Relaxed structures: Bi2CrCoO6

In Bi2CrCoO6, every Co atom was replaced by Ni or Ir. Each began in the structure of Bi2CrCoO6, and the atoms and the lattice relaxed within its symmetry.

Bi2CrCoO6 (P4mm), spin-polarized, unstable to distortion according to a learned potential, relaxed in PBEsol (VASP):
{"group": "P4mm", "cell": {"a": 3.783, "c": 7.913}, "sites": [["Bi", "1a", 0, 0, 0.0353], ["Bi", "1a", 0, 0, 0.5223], ["Co", "1b", 0.5, 0.5, 0.3165], ["Cr", "1b", 0.5, 0.5, 0.8138], ["O", "1b", 0.5, 0.5, 0.0818], ["O", "1b", 0.5, 0.5, 0.5775], ["O", "2c", 0, 0.5, 0.3491], ["O", "2c", 0, 0.5, 0.8492]]}

Bi2CrIrO6 (P4mm), held on the lattice of Bi2CrCoO6, spin-polarized, relaxed in PBEsol (VASP):
{"group": "P4mm", "cell": {"a": 3.784, "c": 7.913}, "sites": [["Bi", "1a", 0, 0, 0.0254], ["Bi", "1a", 0, 0, 0.5479], ["Cr", "1b", 0.5, 0.5, 0.8115], ["Ir", "1b", 0.5, 0.5, 0.3142], ["O", "1b", 0.5, 0.5, 0.0601], ["O", "1b", 0.5, 0.5, 0.5723], ["O", "2c", 0, 0.5, 0.3648], ["O", "2c", 0, 0.5, 0.8414]]}
